Crystal record: H2ZrMoO6 (R-3)

This crystal was derived from H2SnMoO6 (R-3; itself made from LiNbO3 by substitution) by replacing Sn by Zr.

The geometry is from PBE (GPAW, 800 eV cutoff) under symmetry constraints. Single-point runs followed with G0W0@PBE (VASP). Values from the machine-learned potential SevenNet-l3i5 follow a separate relaxation.

Computing times, on virtual CPUs of a shared Intel Xeon (Granite Rapids) server
Method | k-points | One run
PBE (GPAW) | 7×7×7 | not given
r2SCAN (our DFT code) | 7×7×7 | 37 s on 1 CPU
HSE06 (our DFT code) | 4×4×4 | 2.7 min on 1 CPU
G0W0@PBE (VASP) | 3×3×3 | not given
SevenNet-l3i5 | n/a | 1 s on 1 CPU
One run is the wall time to compute the 10-atom cell from scratch, at fixed geometry with those k-points, plus any analysis of its bands, orbitals and charges, which differs between methods.

A machine-learned potential finds that this structure, once disturbed, distorts and gains at least 249 meV per atom. The G0W0@PBE k-mesh misses a band edge, which was reached by a step of 0.30 eV along the PBE bands.

data_H2ZrMoO6
_symmetry_space_group_name_H-M 'R-3'
_symmetry_Int_Tables_number 148
_cell_length_a 4.693
_cell_length_b 4.693
_cell_length_c 14.543
_cell_angle_alpha 90
_cell_angle_beta 90
_cell_angle_gamma 120
loop_
_atom_site_label
_atom_site_fract_x
_atom_site_fract_y
_atom_site_fract_z
H1 0 0 0.2434
O1 0.0187 0.3197 0.245
Mo1 0 0 0.5
Zr1 0 0 0

Zr has 6 O at 2.12 Å; Mo has 6 O at 1.93 Å; H has 3 O at 1.46 Å.

At 0 K, SevenNet-l3i5 finds it unstable, with imaginary vibration at the zone centre (down to 1532i cm⁻¹).

Property | Method and value
Band gap (eV) | PBE gives 1.47, G0W0@PBE gives 2.35
Formation energy (eV/atom) | PBE gives −1.758
Volume per atom (Å³) | PBE gives 9.24, SevenNet-l3i5 gives 9.45

In PBE the gap is indirect; the valence edge is mainly O p; the conduction edge is mainly Mo d.